Ca2Cu2Si (C2/c)

The starting structure is a calculated one from the Alexandria database (agm002241443).

r2SCAN: meta-GGA DFT (our DFT code), gave the structure
HSE06: hybrid DFT (our DFT code), at the r2SCAN geometry
PBEsol: plane-wave DFT (our DFT code), relaxed for itself
PET-OMat-S: machine-learned potential, relaxed for itself

Computing times, on virtual CPUs of a shared AMD EPYC server
Method | k-points | One run
r2SCAN (our DFT code) | 7×7×5 | 1.7 min on 1 CPU
r2SCAN (VASP) | 7×7×5 | not given
PBEsol (our DFT code) | 7×7×5 | 64 s on 1 CPU
r2SCAN+D3(BJ) (our DFT code) | 7×7×5 | 52 s on 1 CPU
HSE06 (our DFT code) | 7×7×5 | 52 s on 8 CPUs
HISS (our DFT code) | 7×7×5 | 66 s on 8 CPUs
PET-OMat-S | n/a | under 1 s on 1 CPU
One run is the wall time to compute the 10-atom cell from scratch, at fixed geometry with those k-points, plus any analysis of its bands, orbitals and charges, which differs between methods.

HSE06 tends to make a metal's bands too wide and its moments too large, so a GGA is often nearer to measurement. The density of states is a broadened average over interpolated bands, and can be 20% or more from the value at the Fermi level itself.

The crystal is monoclinic (C2/c). Its primitive cell in POSCAR format:
Ca2Cu2Si
1.0
4.6177 -2.756 0.0026
4.6177 2.756 0.0026
-1.6539 0 7.6636
Si Ca Cu
2 4 4
Direct
0.3742 0.6258 0.25
0.6258 0.3742 0.75
0.0298 0.277 0.1557
0.9702 0.723 0.8443
0.723 0.9702 0.3443
0.277 0.0298 0.6557
0.7499 0.4995 0.5017
0.2501 0.5005 0.4983
0.5005 0.2501 0.9983
0.4995 0.7499 0.0017

Property | r2SCAN | HSE06 | PBEsol | PET-OMat-S
Formation energy (eV/atom) | −0.325 | n/a | −0.322 | −0.304
Volume per atom (Å³) | 19.51 | n/a | 19.03 | 19.80
Bulk modulus (GPa) | n/a | n/a | 63 | 56
Density of states at E_F (states/eV per atom) | 0.31 | 0.19 | 0.36 | n/a
Shear modulus (GPa) | n/a | n/a | 32 | 28
Debye temperature from elasticity (K) | n/a | n/a | 347 | 327
Highest phonon at Γ (cm⁻¹) | n/a | n/a | 298 | 276

It has no band gap in r2SCAN. It has none in HSE06 or HISS either.

At 0 K, PBEsol finds no imaginary vibration at the zone centre.